Relaxed structures: Li2TaNbO6

In Li2TaNbO6, one Nb atom in 4 was replaced by Ti, Mo or Hf. All runs used one cell of 40 atoms, in which the atoms and the lattice relaxed.

Ti substituting for Nb in Li2TaNbO6 (R3), 1 in 4, spin-polarized, relaxed in PBE (VASP):
{"group": "R3", "cell": {"a": 10.363, "c": 13.939}, "sites": [["Li", "3a", 0, 0, 0.2202], ["Li", "3a", 0, 0, 0.712], ["Li", "9b", 0.0064, 0.5033, 0.2223], ["Li", "9b", 0.1676, 0.3362, 0.054], ["Nb", "9b", 0.1664, 0.3334, 0.8351], ["O", "9b", 0.0221, 0.851, 0.9347], ["O", "9b", 0.0234, 0.6693, 0.434], ["O", "9b", 0.0255, 0.3515, 0.9365], ["O", "9b", 0.0269, 0.1703, 0.4359], ["O", "9b", 0.1465, 0.4748, 0.4356], ["O", "9b", 0.1477, 0.671, 0.9343], ["O", "9b", 0.1621, 0.0192, 0.1019], ["O", "9b", 0.1625, 0.1392, 0.6019], ["Ta", "3a", 0, 0, 0.0015], ["Ta", "9b", 0.0024, 0.5002, 0.0037], ["Ti", "3a", 0, 0, 0.5022]]}

Mo substituting for Nb in Li2TaNbO6 (R3), 1 in 4, spin-polarized, relaxed in PBE (VASP):
{"group": "R3", "cell": {"a": 10.365, "c": 13.929}, "sites": [["Li", "3a", 0, 0, 0.2226], ["Li", "3a", 0, 0, 0.7196], ["Li", "9b", 0.0011, 0.5012, 0.2227], ["Li", "9b", 0.1657, 0.8317, 0.0518], ["Mo", "3a", 0, 0, 0.5058], ["Nb", "9b", 0.1666, 0.3342, 0.8353], ["O", "9b", 0.0229, 0.8516, 0.9353], ["O", "9b", 0.0236, 0.3511, 0.9356], ["O", "9b", 0.0242, 0.1674, 0.434], ["O", "9b", 0.0248, 0.6701, 0.4343], ["O", "9b", 0.1467, 0.475, 0.4352], ["O", "9b", 0.1474, 0.6717, 0.935], ["O", "9b", 0.1619, 0.0189, 0.1021], ["O", "9b", 0.1622, 0.1401, 0.6002], ["Ta", "3a", 0, 0, 0.002], ["Ta", "9b", 0.0017, 0.4999, 0.0037]]}

Hf substituting for Nb in Li2TaNbO6 (R3), 1 in 4, spin-polarized, relaxed in PBE (VASP):
{"group": "R3", "cell": {"a": 10.408, "c": 14.032}, "sites": [["Hf", "3a", 0, 0, 0.5086], ["Li", "3a", 0, 0, 0.2186], ["Li", "3a", 0, 0, 0.721], ["Li", "9b", 0.0003, 0.4993, 0.7189], ["Li", "9b", 0.1662, 0.8324, 0.5561], ["Nb", "9b", 0.0007, 0.5007, 0.5002], ["O", "9b", 0.0237, 0.6707, 0.4354], ["O", "9b", 0.0239, 0.3522, 0.9335], ["O", "9b", 0.0251, 0.8536, 0.935], ["O", "9b", 0.0254, 0.179, 0.4336], ["O", "9b", 0.1472, 0.4782, 0.4344], ["O", "9b", 0.1475, 0.6713, 0.9344], ["O", "9b", 0.1625, 0.0214, 0.1011], ["O", "9b", 0.1645, 0.1459, 0.6055], ["Ta", "3a", 0, 0, 0.0017], ["Ta", "9b", 0.0066, 0.5004, 0.004]]}
